Relaxed structures: Hf4TiC5

Films of Hf4TiC5 with (100) faces were cut to different thicknesses. Each has the bulk's composition, and bare surfaces. Indices refer to the conventional cell of the ordered crystal (C2/m). On the cubic axes of the simpler crystal in which Ti and Hf aren't told apart, (100) is of the type {211}. The in-plane lattice was held at the bulk's, and all atoms relaxed.

The (100) surface of Hf4TiC5 (C2/m), 4.6 Å film, relaxed in PBEsol (GPAW):
10
Lattice="7.8971 0 0 0 3.2301 0 0 0 16.7263" pbc="T T F"
Hf 4.071 1.615 6.696
C 7.837 1.615 6.729
Hf 1.206 0 7.351
C 5.216 0 7.462
C 2.629 1.615 8.363
Ti 6.578 1.615 8.363
C 0.043 0 9.264
Hf 4.053 0 9.375
Hf 1.188 1.615 10.03
C 5.319 1.615 9.997

The (100) surface of Hf4TiC5 (C2/m), 9.3 Å film, relaxed in PBEsol (GPAW):
20
Lattice="7.8971 0 0 0 3.2301 0 0 0 21.369" pbc="T T F"
Hf 4.141 1.615 6.64
C 7.821 1.615 6.774
Hf 1.189 0 7.435
C 5.251 0 7.418
C 2.671 1.615 8.227
Ti 6.631 1.615 8.368
Hf 3.967 0 9.301
C 7.86 0 9.254
C 5.281 1.615 10.228
Hf 1.303 1.615 10.252
C 2.607 0 11.141
Hf 6.586 0 11.117
C 0.028 1.615 12.115
Hf 3.922 1.615 12.068
Ti 1.257 0 13.001
C 5.217 0 13.142
Hf 6.7 1.615 13.934
C 2.637 1.615 13.951
C 0.068 0 14.595
Hf 3.748 0 14.729

The (100) surface of Hf4TiC5 (C2/m), 13.9 Å film, relaxed in PBEsol (GPAW):
30
Lattice="7.8971 0 0 0 3.2301 0 0 0 26.0116" pbc="T T F"
Hf 4.158 1.615 6.639
C 7.822 1.615 6.766
Hf 1.2 0 7.427
C 5.262 0 7.417
C 2.676 1.615 8.215
Ti 6.643 1.615 8.368
C 7.876 0 9.244
Hf 3.982 0 9.311
Hf 1.311 1.615 10.246
C 5.287 1.615 10.199
Hf 6.602 0 11.138
C 2.599 0 11.152
C 0.051 1.615 12.105
Hf 3.93 1.615 12.091
Ti 1.31 0 13.006
C 5.259 0 13.006
C 2.57 1.615 13.906
Hf 6.587 1.615 13.921
C 0.021 0 14.86
Hf 3.916 0 14.874
Hf 1.31 1.615 15.766
C 5.231 1.615 15.813
Hf 6.536 0 16.7
C 2.642 0 16.768
Ti 3.875 1.615 17.643
C 7.842 1.615 17.796
Hf 1.42 0 18.584
C 5.256 0 18.595
C 2.696 1.615 19.245
Hf 6.36 1.615 19.372

The (100) surface of Hf4TiC5 (C2/m), 18.6 Å film, relaxed in PBEsol (GPAW):
40
Lattice="7.8971 0 0 0 3.2301 0 0 0 30.6543" pbc="T T F"
Hf 4.164 1.615 6.633
C 7.828 1.615 6.761
Hf 1.202 0 7.422
C 5.266 0 7.408
C 2.681 1.615 8.206
Ti 6.649 1.615 8.358
C 7.878 0 9.236
Hf 3.985 0 9.303
Hf 1.313 1.615 10.246
C 5.29 1.615 10.195
C 2.606 0 11.138
Hf 6.606 0 11.136
C 0.054 1.615 12.095
Hf 3.937 1.615 12.086
Ti 1.309 0 13.015
C 5.261 0 13.001
C 2.581 1.615 13.893
Hf 6.597 1.615 13.932
C 0.03 0 14.825
Hf 3.925 0 14.868
Hf 1.325 1.615 15.786
C 5.22 1.615 15.829
Hf 6.55 0 16.722
C 2.669 0 16.761
Ti 3.942 1.615 17.639
C 7.886 1.615 17.653
Hf 1.313 0 18.568
C 5.196 0 18.559
C 2.645 1.615 19.516
Hf 6.541 1.615 19.518
Hf 3.937 0 20.408
C 7.857 0 20.459
Hf 1.265 1.615 21.351
C 5.269 1.615 21.418
Ti 6.498 0 22.296
C 2.569 0 22.448
Hf 4.049 1.615 23.232
C 7.882 1.615 23.246
C 5.319 0 23.893
Hf 1.087 0 24.021
